Relaxed structures: WS2

One point defect at a time was put into WS2: S vacancy; W vacancy. The perfect cell has 24 atoms. Its lattice was held, and the atoms relaxed.

A neutral S vacancy in WS2 (P63/mmc), 24-atom cell, relaxed in rev-vdW-DF2 (VASP):
{"group": "P3m1", "cell": {"a": 6.34, "c": 12.398}, "sites": [["S", "1a", 0, 0, 0.8782], ["S", "1c", "2/3", "1/3", 0.1236], ["S", "1c", "2/3", "1/3", 0.378], ["S", "3d", 0.0058, 0.5029, 0.875], ["S", "3d", 0.1664, 0.3328, 0.378], ["S", "3d", 0.1668, 0.3336, 0.1235], ["S", "3d", 0.5008, 0.0016, 0.6225], ["W", "1a", 0, 0, 0.2506], ["W", "1c", "2/3", "1/3", 0.749], ["W", "3d", 0, 0.5, 0.2509], ["W", "3d", 0.162, 0.3241, 0.7493]]}
